Relaxed structures: LiLa4CuO8

A uniaxial stress strained LiLa4CuO8 along [100]. Positive strain is tensile. The atoms and the rest of the lattice relaxed, so that the only stress is the imposed one.

LiLa4CuO8 (Cmmm), +0.8% uniaxial strain along [100], relaxed in LDA (VASP):
{"group": "Cmmm", "cell": {"a": 5.218, "b": 12.971, "c": 5.156}, "sites": [["Cu", "2a", 0, 0, 0], ["La", "4i", 0, 0.3627, 0], ["La", "4j", 0, 0.1389, 0.5], ["Li", "2c", 0, 0.5, 0.5], ["O", "4i", 0, 0.1844, 0], ["O", "4j", 0, 0.3223, 0.5], ["O", "8o", 0.2437, 0, 0.2462]]}

LiLa4CuO8 (Cmmm), +1.6% uniaxial strain along [100], relaxed in LDA (VASP):
{"group": "Cmmm", "cell": {"a": 5.26, "b": 12.946, "c": 5.142}, "sites": [["Cu", "2a", 0, 0, 0], ["La", "4i", 0, 0.3628, 0], ["La", "4j", 0, 0.139, 0.5], ["Li", "2c", 0, 0.5, 0.5], ["O", "4i", 0, 0.1845, 0], ["O", "4j", 0, 0.3224, 0.5], ["O", "8o", 0.2431, 0, 0.2462]]}

LiLa4CuO8 (Cmmm), +2.4% uniaxial strain along [100], relaxed in LDA (VASP):
{"group": "Cmmm", "cell": {"a": 5.301, "b": 12.922, "c": 5.129}, "sites": [["Cu", "2a", 0, 0, 0], ["La", "4i", 0, 0.3629, 0], ["La", "4j", 0, 0.1391, 0.5], ["Li", "2c", 0, 0.5, 0.5], ["O", "4i", 0, 0.1847, 0], ["O", "4j", 0, 0.3225, 0.5], ["O", "8o", 0.2425, 0, 0.2462]]}

LiLa4CuO8 (Cmmm), +2.4% uniaxial strain along [100], other dimensions held, relaxed in LDA (VASP):
{"group": "Cmmm", "cell": {"a": 5.301, "b": 12.995, "c": 5.17}, "sites": [["Cu", "2a", 0, 0, 0], ["La", "4i", 0, 0.3628, 0], ["La", "4j", 0, 0.139, 0.5], ["Li", "2c", 0, 0.5, 0.5], ["O", "4i", 0, 0.185, 0], ["O", "4j", 0, 0.3221, 0.5], ["O", "8o", 0.2422, 0, 0.2455]]}
